Computed properties of Al6As4SbP (Cm)

This crystal was derived from Al3As2Sb (Imm2; itself made from AlAs by substitution) by replacing 50% of the Sb by P in an ordered pattern.

Method
The geometry is from PBE (VASP, 370 eV cutoff) under symmetry constraints. Single-point runs followed with the hybrid HSE06 (VASP). Values from the machine-learned potential PET-OMat-S follow a separate relaxation.

Computing times, on virtual CPUs of a shared server
Method | k-points | One run
PBE (VASP) | 4×4×4 | not given
r2SCAN (GPAW) | 4×4×4 | 11 min on 4 CPUs
HSE06 (VASP) | 2×2×2 | not given
PET-OMat-S | n/a | under 1 s on 1 CPU
One run is the wall time to compute the 12-atom cell from scratch, at fixed geometry with those k-points, plus any analysis of its bands, orbitals and charges, which differs between methods.

The formation energy's elemental references include orthorhombic P.

Structure
{"space_group": "Cm (No. 8)", "abc_angstrom": [7.07, 12.254, 7.068], "angles": [90, 109.36, 90], "sites": [["Al", "4b", 0.0066, 0.323, 0.9959], ["Al", "4b", 0.4969, 0.3384, 0.5017], ["Al", "2a", 0.5138, 0, 0.5204], ["Al", "2a", 0.9795, 0, 0.9842], ["As", "4b", 0.3754, 0.3358, 0.1263], ["As", "4b", 0.3746, 0.1696, 0.6244], ["P", "2a", 0.8748, 0, 0.6243], ["Sb", "2a", 0.3747, 0, 0.1244]]}

Properties
Method | Band gap (eV) | Formation energy (eV/atom) | Volume per atom (Å³) | Mean static permittivity
PBE | 1.28 | −0.437 | 24.07 | 11.9
HSE06 | 1.94 | n/a | n/a | n/a
PET-OMat-S | n/a | −0.430 | 24.08 | n/a

In PBE the gap is indirect; the valence edge is mainly As p and Sb p; the conduction edge is mainly Al p and As s.

Stability
At 0 K, PBE finds no imaginary vibration at the zone centre. Its PBE energy of mixing from Al3As2Sb and Al3As2P in the Imm2 structure is +10 meV/atom.